Relaxed structures: Zr3CN2

Films of Zr3CN2 with (010) faces were cut to different thicknesses. Each has the bulk's composition, and bare surfaces. The in-plane lattice was held at the bulk's, and all atoms relaxed.

The (010) surface of Zr3CN2 (Immm), 4.6 Å film, relaxed in PBEsol (Quantum ESPRESSO):
12
Lattice="9.7549 0 0 0 3.249 0 0 0 15.2931" pbc="T T F"
C 0 0 6.463
N 3.293 0 6.517
N 6.462 0 6.517
Zr 1.621 1.624 6.581
Zr 4.877 1.624 6.605
Zr 8.134 1.624 6.581
Zr 0 0 8.688
Zr 3.257 0 8.712
Zr 6.498 0 8.712
N 1.584 1.624 8.777
C 4.877 1.624 8.83
N 8.17 1.624 8.777

The (010) surface of Zr3CN2 (Immm), 6.9 Å film, relaxed in PBEsol (Quantum ESPRESSO):
18
Lattice="9.7549 0 0 0 3.249 0 0 0 17.5863" pbc="T T F"
C 0 0 6.463
N 3.296 0 6.483
N 6.459 0 6.483
Zr 1.62 1.624 6.62
Zr 4.877 1.624 6.608
Zr 8.135 1.624 6.62
Zr 0 0 8.793
Zr 3.254 0 8.793
Zr 6.501 0 8.793
N 1.608 1.624 8.793
C 4.877 1.624 8.793
N 8.147 1.624 8.793
Zr 1.62 1.624 10.966
Zr 4.877 1.624 10.978
Zr 8.135 1.624 10.966
C 0 0 11.124
N 3.296 0 11.103
N 6.459 0 11.103

The (010) surface of Zr3CN2 (Immm), 9.2 Å film, relaxed in PBEsol (Quantum ESPRESSO):
24
Lattice="9.7549 0 0 0 3.249 0 0 0 19.8794" pbc="T T F"
C 0 0 6.462
N 3.285 0 6.523
N 6.47 0 6.523
Zr 1.62 1.624 6.606
Zr 4.877 1.624 6.627
Zr 8.135 1.624 6.606
N 1.615 1.624 8.712
N 8.14 1.624 8.712
Zr 0 0 8.819
C 4.877 1.624 8.758
Zr 3.267 0 8.853
Zr 6.488 0 8.853
Zr 1.61 1.624 11.027
Zr 8.145 1.624 11.027
C 0 0 11.122
Zr 4.877 1.624 11.06
N 3.263 0 11.167
N 6.492 0 11.167
Zr 0 0 13.252
Zr 3.258 0 13.274
Zr 6.497 0 13.274
N 1.592 1.624 13.357
C 4.877 1.624 13.417
N 8.163 1.624 13.357
